Relaxed structures: V3Te

In V3Te, a fraction x of the Te atoms was replaced by Se. Every composition used one cell of 8 atoms with 2 of these sites, and the atoms and the lattice relaxed.

V3Te (Pm-3n), relaxed in PBEsol (VASP):
{"group": "Pm-3n", "cell": {"a": 4.851}, "sites": [["Te", "2a", 0, 0, 0], ["V", "6c", 0, 0.5, 0.25]]}

V3Te (Pm-3n), relaxed in AM05 (Quantum ESPRESSO):
{"group": "Pm-3n", "cell": {"a": 4.856}, "sites": [["Te", "2a", 0, 0, 0], ["V", "6c", 0, 0.5, 0.25]]}

V3Te (Pm-3n), relaxed in r2SCAN-L (VASP):
{"group": "Pm-3n", "cell": {"a": 4.896}, "sites": [["Te", "2a", 0, 0, 0], ["V", "6c", 0, 0.5, 0.25]]}

V3Te (Pm-3n), relaxed in HSE06 (VASP):
{"group": "Pm-3n", "cell": {"a": 4.847}, "sites": [["Te", "2a", 0, 0, 0], ["V", "6c", 0, 0.5, 0.25]]}

V3Te (Pm-3n), relaxed in WC (SIESTA):
{"group": "Pm-3n", "cell": {"a": 4.887}, "sites": [["Te", "2a", 0, 0, 0], ["V", "6c", 0, 0.5, 0.25]]}

V6TeSe (Pm-3), relaxed in PBEsol (VASP):
{"group": "Pm-3", "cell": {"a": 4.764}, "sites": [["Se", "1a", 0, 0, 0], ["Te", "1b", 0.5, 0.5, 0.5], ["V", "6f", 0, 0.5, 0.2446]]}

V6TeSe (Pm-3), relaxed in AM05 (Quantum ESPRESSO):
{"group": "Pm-3", "cell": {"a": 4.762}, "sites": [["Se", "1a", 0, 0, 0], ["Te", "1b", 0.5, 0.5, 0.5], ["V", "6f", 0, 0.5, 0.2437]]}

V6TeSe (Pm-3), relaxed in r2SCAN-L (VASP):
{"group": "Pm-3", "cell": {"a": 4.813}, "sites": [["Se", "1a", 0, 0, 0], ["Te", "1b", 0.5, 0.5, 0.5], ["V", "6f", 0, 0.5, 0.2453]]}

V6TeSe (Pm-3), relaxed in HSE06 (VASP):
{"group": "Pm-3", "cell": {"a": 4.76}, "sites": [["Se", "1a", 0, 0, 0], ["Te", "1b", 0.5, 0.5, 0.5], ["V", "6f", 0, 0.5, 0.2442]]}

V6TeSe (Pm-3), relaxed in WC (SIESTA):
{"group": "Pm-3", "cell": {"a": 4.8}, "sites": [["Se", "1a", 0, 0, 0], ["Te", "1b", 0.5, 0.5, 0.5], ["V", "6f", 0, 0.5, 0.2445]]}

V3Se (Pm-3n), relaxed in r2SCAN (VASP):
{"group": "Pm-3n", "cell": {"a": 4.707}, "sites": [["Se", "2a", 0, 0, 0], ["V", "6c", 0, 0.5, 0.25]]}

V3Se (Pm-3n), relaxed in AM05 (Quantum ESPRESSO):
{"group": "Pm-3n", "cell": {"a": 4.658}, "sites": [["Se", "2a", 0, 0, 0], ["V", "6c", 0, 0.5, 0.25]]}

V3Se (Pm-3n), relaxed in HSE06 (VASP):
{"group": "Pm-3n", "cell": {"a": 4.663}, "sites": [["Se", "2a", 0, 0, 0], ["V", "6c", 0, 0.5, 0.25]]}
